Relaxed structures from a DFT study of F on N's site in BN (F-43m)

They can include metastable forms and reference structures, such as a clean host or a free molecule. Learned potentials proposed many of the starting structures, and made any amorphous part.

A periodic cell (B140FN139), relaxed in r2SCAN:
280
Lattice="0 -10.829 -7.2194 10.829 7.2194 0 7.2194 0 10.829" pbc="T T T"
N 2.72 -8.11 -6.323
N 9.914 -4.524 -6.321
F 0.853 -9.895 -6.127
B 3.611 -9.021 -5.414
B 1.808 -7.218 -5.414
B 5.417 -7.217 -5.414
B 7.216 -5.415 -5.415
B 9.022 -3.61 -5.413
B 10.714 -1.69 -5.283
N 2.718 -9.931 -4.497
N 0.896 -8.109 -4.495
N 4.511 -8.121 -4.512
N 2.708 -6.318 -4.513
N 6.317 -6.316 -4.509
N 4.512 -4.51 -4.511
N 8.122 -4.512 -4.512
N 6.316 -2.707 -4.511
N 9.912 -2.7 -4.493
B 1.806 -9.021 -3.601
B 3.609 -7.22 -3.611
B 7.219 -7.219 -3.609
B 1.806 -5.413 -3.61
B 5.413 -5.413 -3.609
B 9.024 -5.413 -3.61
B 3.609 -3.609 -3.609
B 7.216 -3.609 -3.608
B 10.825 -3.61 -3.601
B 5.414 -1.804 -3.609
B 9.006 -1.799 -3.591
B 10.824 0.016 -3.592
N 2.707 -8.121 -2.706
N 6.317 -8.121 -2.707
N 4.511 -6.316 -2.707
N 8.121 -6.315 -2.707
N 2.708 -4.512 -2.706
N 6.315 -4.511 -2.707
N 9.926 -4.511 -2.706
N 4.511 -2.706 -2.705
N 8.113 -2.705 -2.699
N 11.73 -2.706 -2.705
N 6.315 -0.903 -2.704
N 9.922 -0.898 -2.698
N 8.119 0.902 -2.706
N 11.731 0.91 -2.699
B 3.611 -9.024 -1.801
B 5.414 -7.219 -1.805
B 3.609 -5.413 -1.804
B 7.218 -5.412 -1.805
B 10.83 -5.415 -1.804
B 1.804 -3.612 -1.805
B 5.413 -3.609 -1.803
B 9.022 -3.607 -1.803
B 12.635 -3.61 -1.802
B 3.606 -1.802 -1.802
B 7.213 -1.804 -1.799
B 10.826 -1.801 -1.8
B 5.414 0 -1.805
B 9.021 0.003 -1.797
B 12.634 0.002 -1.8
B 7.217 1.805 -1.804
B 10.827 1.81 -1.799
N 4.512 -8.12 -0.903
N 8.121 -8.12 -0.905
N 2.707 -6.316 -0.901
N 6.316 -6.316 -0.904
N 9.927 -6.314 -0.905
N 4.51 -4.511 -0.901
N 8.122 -4.509 -0.904
N 11.732 -4.511 -0.903
N 2.704 -2.704 -0.9
N 6.313 -2.706 -0.899
N 9.926 -2.705 -0.902
N 13.534 -2.708 -0.905
N 0.899 -0.914 -0.915
N 4.508 -0.9 -0.9
N 8.118 -0.901 -0.899
N 11.73 -0.901 -0.901
N 6.315 0.902 -0.902
N 9.925 0.904 -0.898
N 8.118 2.706 -0.901
N 11.731 2.709 -0.899
N 9.923 4.501 -0.905
B 5.415 -9.024 -0.003
B 3.61 -7.219 0
B 7.219 -7.218 -0.004
B 5.415 -5.414 0
B 9.024 -5.409 -0.005
B 12.635 -5.414 -0.002
B 3.607 -3.61 0.001
B 7.218 -3.609 0
B 10.829 -3.608 -0.001
B 14.435 -3.61 -0.006
B 1.802 -1.803 -0.001
B 5.413 -1.803 0.002
B 9.022 -1.804 0.002
B 12.635 -1.803 -0.001
B 3.606 0.002 -0.001
B 7.216 0.001 0.002
B 10.828 0.001 0.002
B 5.417 1.805 -0.001
B 9.022 1.806 0.002
B 12.634 1.806 0.001
B 7.213 3.605 0
B 10.827 3.605 0
B 9.009 5.4 -0.006
N 6.318 -8.122 0.901
N 4.513 -6.317 0.903
N 8.123 -6.308 0.892
N 11.733 -6.316 0.899
N 2.707 -4.513 0.904
N 6.317 -4.512 0.903
N 9.927 -4.509 0.899
N 13.535 -4.512 0.899
N 4.513 -2.71 0.906
N 8.121 -2.707 0.903
N 11.732 -2.705 0.901
N 15.334 -2.708 0.893
N 2.704 -0.901 0.912
N 6.315 -0.902 0.904
N 9.926 -0.902 0.903
N 13.536 -0.901 0.903
N 4.51 0.902 0.903
N 8.12 0.903 0.905
N 11.731 0.903 0.904
N 6.314 2.705 0.903
N 9.925 2.707 0.905
N 8.113 4.504 0.903
N 11.73 4.512 0.904
B 7.219 -9.023 1.804
B 5.418 -7.222 1.805
B 9.032 -7.206 1.789
B 3.611 -5.416 1.805
B 7.222 -5.413 1.802
B 10.832 -5.408 1.801
B 5.417 -3.613 1.806
B 9.025 -3.609 1.804
B 12.635 -3.608 1.803
B 16.232 -3.617 1.789
B 3.618 -1.814 1.814
B 7.219 -1.805 1.806
B 10.829 -1.804 1.805
B 14.438 -1.805 1.803
B 5.416 0 1.807
B 9.024 0 1.806
B 12.634 0 1.805
B 7.217 1.806 1.807
B 10.828 1.805 1.806
B 9.021 3.607 1.806
B 12.635 3.606 1.807
B 10.827 5.413 1.806
B 1.938 -0.132 1.952
N 6.307 -9.931 2.694
N 8.128 -8.111 2.693
N 6.321 -6.321 2.707
N 9.931 -6.305 2.703
N 4.515 -4.516 2.708
N 8.123 -4.512 2.706
N 11.735 -4.51 2.705
N 15.331 -4.514 2.703
N 6.319 -2.71 2.708
N 9.927 -2.707 2.707
N 13.537 -2.707 2.705
N 4.518 -0.906 2.712
N 8.122 -0.903 2.708
N 11.732 -0.903 2.707
N 15.345 -0.905 2.707
N 6.316 0.902 2.709
N 9.926 0.902 2.708
N 13.538 0.901 2.708
N 8.121 2.706 2.709
N 11.732 2.706 2.708
N 9.926 4.513 2.707
N 13.539 4.505 2.712
N 11.736 6.306 2.723
B 9.197 -8.855 3.431
B 7.223 -7.223 3.607
B 10.844 -7.205 3.602
B 5.419 -5.417 3.609
B 9.027 -5.41 3.608
B 12.639 -5.41 3.609
B 7.221 -3.612 3.609
B 10.831 -3.609 3.608
B 14.436 -3.609 3.608
B 5.421 -1.808 3.613
B 9.025 -1.805 3.61
B 12.635 -1.805 3.608
B 16.247 -1.806 3.608
B 3.626 -0.005 3.627
B 7.22 -0.001 3.61
B 10.829 -0.001 3.609
B 14.439 -0.003 3.609
B 5.417 1.806 3.61
B 9.024 1.804 3.611
B 12.634 1.803 3.61
B 10.829 3.607 3.61
B 14.442 3.602 3.612
B 12.639 5.398 3.627
N 8.124 -6.319 4.51
N 11.74 -6.308 4.512
N 6.319 -4.515 4.511
N 9.929 -4.512 4.511
N 13.539 -4.509 4.511
N 4.513 -2.71 4.513
N 8.124 -2.709 4.512
N 11.733 -2.708 4.511
N 15.343 -2.707 4.512
N 6.319 -0.904 4.514
N 9.928 -0.903 4.512
N 13.537 -0.904 4.512
N 17.147 -0.902 4.522
N 4.519 0.902 4.52
N 8.122 0.901 4.512
N 11.732 0.901 4.512
N 15.341 0.903 4.512
N 9.926 2.707 4.512
N 13.537 2.705 4.513
N 11.732 4.505 4.519
N 13.54 6.313 4.52
B 7.221 -5.415 5.415
B 10.832 -5.411 5.414
B 5.417 -3.613 5.414
B 9.026 -3.612 5.415
B 12.636 -3.61 5.415
B 7.222 -1.807 5.415
B 10.83 -1.806 5.414
B 14.436 -1.805 5.416
B 5.42 -0.001 5.419
B 9.025 -0.002 5.415
B 12.635 -0.001 5.414
B 16.235 0.008 5.421
B 7.22 1.805 5.415
B 10.829 1.804 5.414
B 14.438 1.804 5.415
B 9.024 3.61 5.413
B 12.635 3.605 5.417
B 14.442 5.411 5.419
N 8.122 -4.516 6.314
N 6.318 -2.711 6.314
N 9.928 -2.708 6.316
N 8.124 -0.904 6.316
N 11.732 -0.904 6.316
N 15.336 -0.9 6.321
N 6.319 0.903 6.318
N 9.928 0.901 6.315
N 13.537 0.903 6.315
N 17.144 0.906 6.321
N 11.734 2.705 6.316
N 15.341 2.706 6.316
N 13.537 4.51 6.317
N 15.342 6.315 6.316
B 7.219 -3.617 7.214
B 9.026 -1.807 7.216
B 7.221 -0.001 7.215
B 10.83 -0.001 7.217
B 14.433 0.001 7.221
B 9.025 1.805 7.213
B 12.638 1.803 7.215
B 16.241 1.807 7.221
B 10.831 3.611 7.212
B 14.439 3.607 7.218
B 16.244 5.411 7.213
N 8.121 -2.716 8.114
N 6.315 -0.906 8.109
N 9.926 -0.903 8.122
N 8.123 0.902 8.12
N 11.74 0.902 8.113
N 9.93 2.71 8.108
N 13.537 2.706 8.119
N 17.145 2.705 8.121
N 15.34 4.51 8.12
B 7.212 -1.818 9.011
B 9.027 -0.002 9.024
B 10.841 1.812 9.009
B 12.639 3.611 9.02
B 16.241 3.603 9.023
B 14.434 5.413 9.021
N 9.938 0.907 9.913
N 11.742 2.71 9.923
N 13.536 4.513 9.925
B 17.88 7.049 10.651

A periodic cell (B140FN139, charge +1, atomic moments summing to 0.5 μB), relaxed in r2SCAN:
280
Lattice="0 -10.829 -7.2194 10.829 7.2194 0 7.2194 0 10.829" pbc="T T T"
N 2.717 -8.112 -6.322
N 9.916 -4.522 -6.321
F 0.963 -9.895 -6.193
B 3.622 -9.025 -5.414
B 1.804 -7.207 -5.415
B 5.417 -7.217 -5.415
B 7.218 -5.413 -5.416
B 9.017 -3.609 -5.419
B 10.704 -1.674 -5.274
N 2.718 -9.932 -4.5
N 0.897 -8.112 -4.5
N 4.511 -8.123 -4.513
N 2.705 -6.319 -4.513
N 6.318 -6.315 -4.513
N 4.511 -4.511 -4.511
N 8.124 -4.508 -4.514
N 6.315 -2.705 -4.511
N 9.924 -2.699 -4.508
B 1.805 -9.025 -3.596
B 3.61 -7.219 -3.609
B 7.22 -7.218 -3.611
B 1.805 -5.411 -3.607
B 5.414 -5.414 -3.61
B 9.026 -5.412 -3.612
B 3.608 -3.608 -3.608
B 7.215 -3.608 -3.609
B 10.833 -3.605 -3.6
B 5.411 -1.803 -3.607
B 9.004 -1.795 -3.589
B 10.82 0.022 -3.586
N 2.706 -8.123 -2.708
N 6.318 -8.121 -2.708
N 4.512 -6.317 -2.708
N 8.123 -6.314 -2.71
N 2.706 -4.511 -2.705
N 6.316 -4.511 -2.707
N 9.93 -4.507 -2.711
N 4.509 -2.705 -2.704
N 8.117 -2.705 -2.702
N 11.732 -2.706 -2.705
N 6.313 -0.9 -2.703
N 9.922 -0.897 -2.698
N 8.117 0.905 -2.703
N 11.731 0.907 -2.701
B 3.612 -9.024 -1.802
B 5.415 -7.22 -1.805
B 3.609 -5.415 -1.804
B 7.22 -5.413 -1.806
B 10.83 -5.412 -1.805
B 1.803 -3.611 -1.803
B 5.413 -3.608 -1.803
B 9.024 -3.607 -1.802
B 12.636 -3.61 -1.799
B 3.606 -1.802 -1.802
B 7.214 -1.801 -1.799
B 10.827 -1.801 -1.797
B 5.414 0.002 -1.802
B 9.018 0.005 -1.796
B 12.634 0.001 -1.8
B 7.216 1.807 -1.803
B 10.826 1.808 -1.799
N 4.514 -8.123 -0.901
N 8.124 -8.12 -0.904
N 2.708 -6.317 -0.9
N 6.317 -6.317 -0.903
N 9.929 -6.314 -0.906
N 4.512 -4.513 -0.901
N 8.122 -4.509 -0.904
N 11.732 -4.51 -0.905
N 2.704 -2.704 -0.897
N 6.315 -2.706 -0.9
N 9.926 -2.705 -0.902
N 13.536 -2.707 -0.904
N 0.898 -0.912 -0.914
N 4.506 -0.898 -0.896
N 8.119 -0.9 -0.898
N 11.732 -0.901 -0.901
N 6.314 0.903 -0.9
N 9.925 0.904 -0.899
N 8.119 2.706 -0.902
N 11.731 2.707 -0.9
N 9.922 4.504 -0.907
B 5.416 -9.026 -0.002
B 3.611 -7.221 0.002
B 7.221 -7.219 -0.004
B 5.415 -5.416 0.002
B 9.027 -5.409 -0.005
B 12.636 -5.412 -0.003
B 3.61 -3.613 0.002
B 7.22 -3.608 0.002
B 10.83 -3.606 0
B 14.435 -3.612 -0.005
B 1.799 -1.81 0.001
B 5.415 -1.804 0.003
B 9.024 -1.803 0.003
B 12.634 -1.804 0.002
B 3.615 0.005 0.006
B 7.218 0.001 0.004
B 10.828 0 0.003
B 5.42 1.807 0
B 9.022 1.805 0.002
B 12.634 1.804 0.002
B 7.216 3.607 -0.002
B 10.826 3.604 -0.001
B 9.005 5.395 -0.008
N 6.322 -8.124 0.905
N 4.515 -6.32 0.905
N 8.124 -6.312 0.898
N 11.734 -6.313 0.898
N 2.709 -4.514 0.905
N 6.319 -4.514 0.904
N 9.928 -4.509 0.9
N 13.535 -4.512 0.9
N 4.515 -2.71 0.905
N 8.123 -2.706 0.904
N 11.732 -2.706 0.902
N 15.335 -2.709 0.895
N 2.704 -0.899 0.913
N 6.316 -0.902 0.905
N 9.926 -0.901 0.904
N 13.538 -0.903 0.903
N 4.513 0.904 0.903
N 8.121 0.903 0.904
N 11.732 0.902 0.903
N 6.316 2.708 0.902
N 9.927 2.707 0.903
N 8.115 4.507 0.901
N 11.731 4.512 0.902
B 7.22 -9.03 1.797
B 5.418 -7.223 1.807
B 9.036 -7.199 1.784
B 3.612 -5.418 1.807
B 7.222 -5.413 1.805
B 10.835 -5.406 1.799
B 5.419 -3.614 1.809
B 9.026 -3.607 1.804
B 12.634 -3.608 1.803
B 16.224 -3.618 1.784
B 3.627 -1.822 1.816
B 7.222 -1.805 1.807
B 10.829 -1.804 1.805
B 14.437 -1.806 1.805
B 5.421 -0.001 1.808
B 9.024 0 1.806
B 12.634 -0.001 1.805
B 7.22 1.804 1.805
B 10.829 1.803 1.806
B 9.024 3.608 1.804
B 12.635 3.604 1.806
B 10.829 5.408 1.8
B 1.927 -0.113 1.934
N 6.307 -9.931 2.696
N 8.13 -8.122 2.706
N 6.323 -6.323 2.712
N 9.932 -6.308 2.702
N 4.516 -4.516 2.71
N 8.124 -4.513 2.707
N 11.733 -4.508 2.706
N 15.333 -4.516 2.703
N 6.32 -2.71 2.709
N 9.927 -2.706 2.707
N 13.536 -2.707 2.707
N 4.52 -0.906 2.712
N 8.123 -0.903 2.708
N 11.732 -0.902 2.708
N 15.345 -0.905 2.711
N 6.317 0.903 2.708
N 9.927 0.903 2.708
N 13.538 0.9 2.708
N 8.122 2.709 2.706
N 11.732 2.707 2.707
N 9.93 4.516 2.705
N 13.54 4.506 2.711
N 11.74 6.316 2.71
B 9.18 -8.869 3.459
B 7.226 -7.214 3.615
B 10.851 -7.196 3.6
B 5.418 -5.416 3.612
B 9.027 -5.408 3.608
B 12.637 -5.409 3.606
B 7.223 -3.61 3.611
B 10.829 -3.607 3.609
B 14.433 -3.611 3.607
B 5.422 -1.811 3.615
B 9.025 -1.805 3.61
B 12.632 -1.804 3.61
B 16.238 -1.811 3.61
B 3.631 -0.009 3.631
B 7.222 -0.001 3.61
B 10.829 0 3.609
B 14.437 -0.001 3.611
B 5.419 1.805 3.611
B 9.024 1.805 3.608
B 12.635 1.803 3.61
B 10.83 3.607 3.609
B 14.444 3.603 3.615
B 12.644 5.397 3.627
N 8.123 -6.317 4.513
N 11.736 -6.311 4.511
N 6.319 -4.515 4.513
N 9.927 -4.512 4.512
N 13.535 -4.51 4.512
N 4.516 -2.712 4.514
N 8.123 -2.708 4.513
N 11.731 -2.707 4.512
N 15.341 -2.708 4.512
N 6.32 -0.904 4.514
N 9.927 -0.902 4.512
N 13.536 -0.903 4.513
N 17.151 -0.908 4.522
N 4.518 0.902 4.517
N 8.122 0.903 4.511
N 11.732 0.903 4.512
N 15.34 0.903 4.514
N 9.927 2.708 4.511
N 13.538 2.705 4.513
N 11.733 4.51 4.514
N 13.541 6.313 4.519
B 7.219 -5.41 5.417
B 10.83 -5.41 5.415
B 5.417 -3.613 5.416
B 9.025 -3.609 5.414
B 12.632 -3.607 5.415
B 7.221 -1.807 5.414
B 10.828 -1.804 5.415
B 14.433 -1.804 5.416
B 5.419 -0.003 5.417
B 9.025 0 5.412
B 12.632 0.001 5.415
B 16.227 0.016 5.426
B 7.221 1.805 5.413
B 10.83 1.805 5.413
B 14.437 1.806 5.418
B 9.026 3.612 5.411
B 12.637 3.608 5.416
B 14.444 5.408 5.419
N 8.122 -4.514 6.317
N 6.317 -2.71 6.315
N 9.925 -2.707 6.318
N 8.122 -0.903 6.316
N 11.73 -0.902 6.318
N 15.335 -0.899 6.322
N 6.319 0.902 6.316
N 9.927 0.903 6.316
N 13.535 0.904 6.318
N 17.142 0.908 6.322
N 11.733 2.709 6.315
N 15.34 2.707 6.318
N 13.537 4.511 6.317
N 15.342 6.315 6.316
B 7.217 -3.614 7.216
B 9.023 -1.805 7.217
B 7.218 -0.003 7.213
B 10.828 0.001 7.216
B 14.432 0.005 7.225
B 9.026 1.806 7.212
B 12.636 1.808 7.216
B 16.238 1.809 7.225
B 10.835 3.615 7.212
B 14.439 3.609 7.219
B 16.241 5.41 7.214
N 8.12 -2.715 8.115
N 6.313 -0.907 8.113
N 9.924 -0.899 8.125
N 8.122 0.903 8.121
N 11.734 0.904 8.119
N 9.931 2.712 8.114
N 13.536 2.709 8.12
N 17.143 2.706 8.123
N 15.339 4.511 8.12
B 7.211 -1.825 9.004
B 9.019 0 9.016
B 10.848 1.816 9.004
B 12.638 3.615 9.018
B 16.238 3.604 9.022
B 14.434 5.412 9.02
N 9.927 0.91 9.925
N 11.738 2.712 9.922
N 13.535 4.513 9.924
B 17.867 7.039 10.645

A periodic cell (B64FN63, charge +2), relaxed in HSE06:
128
Lattice="-7.2194 0 7.2194 0 7.2194 7.2194 -7.2194 7.2194 0" pbc="T T T"
B -1.826 3.631 1.819
B -3.588 5.393 1.818
B -5.272 7.072 1.946
B -0.157 1.959 1.96
N -2.71 2.71 2.709
N -4.508 4.509 2.708
N -6.307 6.316 2.705
N -8.121 8.13 2.706
B -1.827 1.818 3.633
B -3.608 3.611 3.612
B -0.014 3.632 3.633
B -9.023 5.413 3.609
B -5.401 5.392 3.631
B -1.806 5.413 3.614
B -7.212 7.224 3.625
B -3.587 7.204 3.632
B -5.42 9.015 3.623
N -4.508 2.709 4.508
N -6.316 4.51 4.512
N -2.707 4.511 4.511
N -8.118 6.319 4.507
N -4.509 6.313 4.513
N -9.926 8.121 4.511
N -6.316 8.12 4.512
N -8.124 9.929 4.514
B -3.588 1.817 5.394
B -9.022 3.607 5.415
B -5.399 3.629 5.394
B -1.804 3.611 5.414
B -10.829 5.413 5.415
B -7.217 5.417 5.418
B -3.607 5.413 5.414
B -0.011 5.396 5.397
B -9.019 7.219 5.418
B -5.412 7.218 5.422
B -1.821 7.205 5.398
B -7.219 9.023 5.422
B -3.613 9.021 5.417
B -5.415 10.823 5.418
N -6.308 2.704 6.318
N -8.117 4.508 6.319
N -4.508 4.514 6.312
N -9.928 6.318 6.318
N -6.314 6.316 6.316
N -2.709 6.313 6.314
N -11.731 8.128 6.316
N -8.121 8.122 6.316
N -4.512 8.12 6.316
N -9.922 9.928 6.312
N -6.318 9.925 6.315
N -8.122 11.727 6.313
B -5.263 1.953 7.066
B -0.129 7.085 7.088
B -7.213 3.624 7.226
B -3.587 3.63 7.205
B -9.019 5.417 7.221
B -5.412 5.421 7.219
B -1.821 5.395 7.207
B -10.812 7.222 7.225
B -7.217 7.22 7.221
B -3.616 7.217 7.219
B -9.016 9.024 7.22
B -5.416 9.022 7.221
B -1.819 9.017 7.226
B -7.219 10.82 7.22
B -3.612 10.823 7.221
B -5.418 12.616 7.224
N -8.119 2.704 8.129
N -9.926 4.51 8.121
N -6.316 4.513 8.12
N -11.731 6.316 8.129
N -8.12 6.316 8.122
N -4.511 6.316 8.12
F -13.545 8.088 8.107
N -9.925 8.12 8.12
N -6.316 8.121 8.12
N -2.709 8.12 8.121
N -11.733 9.922 8.111
N -8.121 9.924 8.119
N -4.512 9.925 8.121
N -9.925 11.73 8.12
N -6.315 11.728 8.12
N -8.12 13.535 8.114
B -5.421 3.622 9.018
B -7.219 5.421 9.025
B -3.612 5.416 9.023
B -9.016 7.217 9.025
B -5.416 7.22 9.022
B -1.819 7.224 9.018
B -10.815 9.016 9.018
B -7.217 9.021 9.023
B -3.617 9.024 9.025
B -9.02 10.823 9.023
B -5.413 10.82 9.026
B -7.213 12.617 9.02
N -8.125 4.514 9.928
N -9.923 6.312 9.928
N -6.317 6.316 9.924
N -11.733 8.11 9.922
N -8.12 8.119 9.924
N -4.511 8.121 9.924
N -13.546 9.923 9.923
N -9.93 9.921 9.921
N -6.315 9.925 9.925
N -11.735 11.726 9.921
N -8.118 11.733 9.921
N -9.923 13.539 9.921
B -5.415 5.416 10.825
B -7.219 7.217 10.822
B -3.612 7.219 10.826
B -9.021 9.021 10.825
B -5.413 9.024 10.821
B -10.829 10.826 10.828
B -7.218 10.824 10.826
N -8.123 6.314 11.727
N -9.924 8.12 11.731
N -6.316 8.121 11.728
N -11.735 9.921 11.725
N -8.117 9.921 11.732
N -13.536 11.73 11.731
N -9.926 11.729 11.73
N -11.734 13.537 11.732
B -5.419 7.222 12.618
B -7.213 9.017 12.619
N -8.118 8.114 13.537
N -9.923 9.92 13.538
N -11.733 11.732 13.538
N -13.542 13.535 13.536

A periodic cell (B64FN63, charge +1, net moment 1 μB), relaxed in HSE06:
128
Lattice="-7.2194 0 7.2194 0 7.2194 7.2194 -7.2194 7.2194 0" pbc="T T T"
B -1.815 3.615 1.81
B -3.6 5.4 1.809
B -0.108 1.912 1.931
B -5.312 7.119 1.922
N -2.709 2.704 2.704
N -4.512 4.506 2.703
N -6.312 6.31 2.709
N -8.125 8.122 2.709
B -1.817 1.807 3.62
B -3.61 3.606 3.605
B -0.005 3.619 3.621
B -5.409 5.398 3.618
B -1.805 5.41 3.605
B -7.218 7.216 3.622
B -3.597 7.211 3.62
B -5.413 9.021 3.624
N -4.51 2.704 4.502
N -6.318 4.51 4.505
N -2.708 4.507 4.505
N -8.122 6.314 4.509
N -4.511 6.31 4.508
N -9.924 8.117 4.505
N -6.316 8.118 4.51
N -8.124 9.924 4.51
B -3.594 1.807 5.393
B -5.408 3.621 5.393
B -1.805 3.605 5.411
B -7.219 5.411 5.415
B -3.611 5.41 5.41
B -0.007 5.394 5.394
B -9.024 7.216 5.416
B -5.413 7.214 5.417
B -1.822 7.208 5.394
B -7.22 9.021 5.417
B -3.609 9.02 5.416
B -5.415 10.825 5.415
N -6.31 2.706 6.306
N -8.12 4.503 6.317
N -4.51 4.51 6.309
N -9.931 6.316 6.317
N -6.316 6.312 6.312
N -2.715 6.309 6.309
N -11.728 8.124 6.305
N -8.122 8.118 6.314
N -4.512 8.117 6.312
N -9.925 9.924 6.309
N -6.317 9.922 6.312
N -8.125 11.721 6.309
B -0.186 7.031 7.026
B -5.249 1.965 7.051
B -7.213 3.611 7.219
B -3.595 3.621 7.211
B -9.023 5.412 7.217
B -5.413 5.414 7.215
B -1.819 5.396 7.209
B -10.824 7.221 7.221
B -7.218 7.215 7.218
B -3.614 7.214 7.215
B -9.02 9.023 7.216
B -5.415 9.019 7.217
B -1.808 9.012 7.217
B -7.221 10.821 7.215
B -3.612 10.824 7.217
B -5.421 12.627 7.217
N -8.112 2.695 8.125
N -9.926 4.507 8.118
N -6.316 4.507 8.117
N -11.738 6.32 8.127
N -8.123 6.313 8.117
N -4.512 6.312 8.116
N -9.926 8.119 8.117
N -6.316 8.117 8.117
N -2.705 8.116 8.117
N -11.724 9.929 8.113
N -8.122 9.923 8.117
N -4.512 9.922 8.117
N -9.928 11.726 8.116
N -6.318 11.729 8.115
N -8.131 13.522 8.112
F -13.486 8.138 8.304
B -5.415 3.617 9.02
B -7.22 5.415 9.021
B -3.611 5.412 9.02
B -9.02 7.215 9.023
B -5.414 7.215 9.02
B -1.811 7.215 9.017
B -10.817 9.019 9.021
B -7.219 9.02 9.02
B -3.613 9.02 9.02
B -9.022 10.824 9.021
B -5.415 10.821 9.019
B -7.219 12.622 9.018
N -8.123 4.509 9.922
N -9.926 6.311 9.922
N -6.316 6.312 9.92
N -11.722 8.113 9.934
N -8.122 8.118 9.921
N -4.511 8.118 9.92
N -13.541 9.931 9.933
N -9.927 9.922 9.921
N -6.316 9.923 9.921
N -11.732 11.727 9.921
N -8.12 11.729 9.921
N -9.925 13.534 9.92
B -5.414 5.413 10.824
B -7.219 7.214 10.819
B -3.612 7.214 10.823
B -9.022 9.02 10.824
B -5.415 9.019 10.82
B -10.828 10.826 10.827
B -7.22 10.821 10.823
B -9.024 12.63 10.825
N -8.124 6.311 11.718
N -9.929 8.117 11.723
N -6.318 8.117 11.726
N -11.73 9.923 11.73
N -8.119 9.92 11.73
N -13.536 11.724 11.723
N -9.926 11.728 11.729
N -11.733 13.534 11.729
B -5.419 7.216 12.623
B -7.218 9.015 12.623
B -9.023 10.823 12.632
B -10.83 12.631 12.632
N -8.134 8.112 13.516
N -9.922 9.92 13.537
N -11.734 11.732 13.535
N -13.542 13.521 13.517

A periodic cell (B64FN63), relaxed in HSE06:
128
Lattice="-7.2194 0 7.2194 0 7.2194 7.2194 -7.2194 7.2194 0" pbc="T T T"
B -1.807 3.611 1.807
B -3.599 5.404 1.806
B -0.087 1.891 1.928
B -5.298 7.104 1.942
N -2.707 2.704 2.703
N -4.509 4.506 2.7
N -6.306 6.302 2.717
N -8.133 8.127 2.724
B -3.608 3.605 3.604
B -5.409 5.397 3.62
B -7.219 7.215 3.618
B -3.594 7.212 3.62
B -9.033 9.023 3.621
B -5.411 9.023 3.618
B -7.22 10.838 3.621
N -4.508 2.704 4.495
N -6.315 4.51 4.502
N -2.704 4.508 4.507
N -8.119 6.311 4.509
N -4.508 6.312 4.511
N -9.921 8.118 4.503
N -6.313 8.117 4.51
N -8.12 9.924 4.513
B -3.6 1.803 5.402
B -5.408 3.611 5.402
B -7.215 5.409 5.413
B -3.608 5.412 5.415
B -9.021 7.216 5.412
B -5.41 7.215 5.417
B -7.217 9.021 5.417
B -3.604 9.019 5.413
B -9.019 10.824 5.416
N -6.313 2.716 6.29
N -8.117 4.503 6.313
N -4.508 4.513 6.309
N -9.925 6.313 6.312
N -6.314 6.312 6.312
N -2.71 6.312 6.31
N -11.713 8.116 6.289
N -8.119 8.117 6.312
N -4.508 8.119 6.312
N -9.917 9.923 6.309
N -6.312 9.923 6.311
N -8.117 11.721 6.31
B -5.233 1.971 7.022
B -0.171 7.037 7.019
B -7.21 3.6 7.215
B -3.604 3.608 7.212
B -9.019 5.411 7.215
B -5.408 5.412 7.215
B -1.804 5.406 7.212
B -10.83 7.22 7.211
B -7.215 7.215 7.215
B -3.609 7.212 7.215
B -9.018 9.023 7.214
B -5.411 9.02 7.216
B -7.218 10.822 7.215
N -8.111 2.696 8.132
N -9.922 4.507 8.116
N -6.311 4.505 8.115
N -11.738 6.323 8.128
N -8.118 6.312 8.115
N -4.508 6.312 8.117
N -9.926 8.118 8.114
N -6.313 8.117 8.115
N -2.701 8.116 8.115
N -11.72 9.929 8.113
N -8.119 9.922 8.116
N -4.508 9.922 8.115
N -9.922 11.727 8.113
N -6.314 11.73 8.114
N -8.124 13.525 8.112
F -13.579 8.173 8.402
B -7.214 5.411 9.02
B -9.019 7.217 9.019
B -5.409 7.214 9.02
B -10.826 9.022 9.019
B -7.216 9.021 9.019
B -3.607 9.018 9.02
B -12.63 10.824 9.021
B -9.021 10.825 9.018
B -5.413 10.823 9.018
B -10.824 12.628 9.018
B -7.218 12.63 9.019
B -9.018 14.434 9.02
N -8.12 4.511 9.922
N -9.921 6.313 9.92
N -6.311 6.311 9.918
N -11.717 8.111 9.937
N -8.119 8.118 9.917
N -4.506 8.116 9.918
N -13.543 9.938 9.944
N -9.925 9.923 9.918
N -6.314 9.923 9.918
N -11.727 11.725 9.918
N -8.118 11.729 9.918
N -9.92 13.532 9.917
B -9.021 5.411 10.824
B -7.215 7.215 10.819
B -9.02 9.022 10.821
B -5.41 9.019 10.819
B -10.825 10.825 10.823
B -7.218 10.824 10.82
B -12.628 12.629 10.822
B -9.021 12.629 10.822
B -10.824 14.432 10.821
N -8.119 6.312 11.714
N -9.925 8.119 11.722
N -6.312 8.117 11.722
N -11.726 9.923 11.728
N -8.119 9.924 11.722
N -13.532 11.725 11.723
N -9.922 11.727 11.726
N -11.725 13.53 11.722
B -7.218 5.404 12.62
B -9.027 7.212 12.621
B -7.217 9.021 12.628
B -12.63 10.825 12.632
B -9.019 10.823 12.629
B -10.826 12.631 12.629
B -12.626 14.431 12.628
N -8.131 8.117 13.509
N -9.918 9.92 13.533
N -11.727 11.73 13.532
N -13.532 13.516 13.508
B -9.014 9.014 14.435
B -10.825 10.823 14.434
B -12.635 12.634 14.431
